Trigonal Mg2GeCo3O6 from first principles

This crystal was built from Mg2CdZn3O6 (P3m1; itself made from MgZn2O3 by substitution) by replacing Zn by Co, then replacing Cd by Ge.

PBE: plane-wave DFT (VASP), gave the structure
CHGNet 0.3.0: machine-learned potential, relaxed for itself

Computing times, on virtual CPUs of a shared server
Method | k-points | One run
PBE (VASP) | 12×12×2 | 4.2 min on 8 CPUs
CHGNet 0.3.0 | n/a | under 1 s on 1 CPU
One run is the wall time to compute the 12-atom cell from scratch, at fixed geometry with those k-points, plus any analysis of its bands, orbitals and charges, which differs between methods.

A machine-learned potential finds that this structure, once disturbed, distorts and gains at least 77 meV per atom. PBE often misses the gap of magnetic compounds like this one. The density of states is a broadened average over interpolated bands, and can be 20% or more from the value at the Fermi level itself. The spins were started parallel, and another order may lie lower.

Trigonal, P3m1 (No. 156), with a = 3.030 Å, c = 15.301 Å
O 1c (2/3, 1/3, 0.9157), 1a (0, 0, 0.5909), 1b (1/3, 2/3, 0.7534), 1c (2/3, 1/3, 0.4370), 1a (0, 0, 0.0705), 1b (1/3, 2/3, 0.2324)
Mg 1b (1/3, 2/3, 0.9930), 1b (1/3, 2/3, 0.5141)
Co 1c (2/3, 1/3, 0.6738), 1a (0, 0, 0.8332), 1c (2/3, 1/3, 0.1522)
Ge 1a (0, 0, 0.3337)

At 0 K, CHGNet 0.3.0 finds it unstable, with imaginary vibration at the zone centre (down to 101i cm⁻¹).

Method | Formation energy (eV/atom) | Spin moment per atom (μB) | Volume per atom (Å³) | Density of states within 0.4 eV of E_F (states/eV per atom)
PBE | −1.274 | 0.75 | 10.14 | 0.67
CHGNet 0.3.0 | n/a | n/a | 10.34 | n/a

It has no band gap in PBE, and the states at the Fermi level are mainly Co d.